Crystal record: Na4SnPb3Br12 (I4/m)

Na4SnPb3Br12 was derived from CsPbBr3 (P4/mbm) by replacing 25% of the Pb by Sn in an ordered pattern, then replacing Cs by Na.

Method
The geometry is from HSE06 (VASP, 450 eV cutoff) under symmetry constraints. Values from r2SCAN (VASP) follow a separate relaxation.

Computing times, on virtual CPUs of a shared Intel Xeon server
Method | k-points | One run
HSE06 (VASP) | 2×2×2 | 6.4 min on 16 CPUs
r2SCAN (VASP) | 3×3×3 | 4.8 min on 6 CPUs
TM (VASP) | 3×3×3 | 8.4 min on 2 CPUs
One run is the wall time to compute the 20-atom cell from scratch, at fixed geometry with those k-points, plus any analysis of its bands, orbitals and charges, which differs between methods. Semilocal runs correct the energies, forces and stresses of HSE06 (VASP) for a coarse k-mesh, and a single run's time leaves them out.

A machine-learned potential finds that this structure, once disturbed, distorts and gains at least 84 meV per atom. Spin-orbit coupling is left out of the properties listed below, though the crystal holds Pb. The formation energy's elemental references include the Br2 molecule. The HSE06 k-mesh is coarse, which can put its gap about 0.05 eV off.

Properties
Property | Method and value
Band gap (eV) | HSE06 gives 2.30, r2SCAN gives 1.97
Formation energy (eV/atom) | HSE06 gives −1.183, r2SCAN gives −1.299
Volume per atom (Å³) | HSE06 gives 37.17, r2SCAN gives 36.84
Harmonic-mean electron mass (m_e) | r2SCAN gives 0.219

In HSE06 the gap is direct; the valence edge is mainly Br p; the conduction edge is mainly Pb p and Sn p.

Stability
At 0 K, the machine-learned potential MACE-MPA-0+D3(BJ) finds it unstable, with imaginary vibration at the zone centre (down to 79i cm⁻¹).

Structure
The crystal is tetragonal (I4/m). Its primitive cell in POSCAR format:
Na4SnPb3Br12
1.0
8.0011 0 5.8056
0 8.0011 5.8056
-8.0011 0 5.8056
Br Na Sn Pb
12 4 1 3
Direct
0.2476 0 0.2476
0.7524 0 0.7524
0.25 0.5 0.75
0.75 0.5 0.25
0.7497 0.6572 0.5931
0.2476 0.6655 0.0868
0.2503 0.3428 0.4069
0.7524 0.3345 0.9132
0.0868 0.1608 0.7524
0.5931 0.1566 0.2503
0.9132 0.8392 0.2476
0.4069 0.8434 0.7497
0 0.5 0
0.5 0.5 0.5
0.5 0 0
0 0 0.5
0 0 0
0.5 0 0.5
0 0.5 0.5
0.5 0.5 0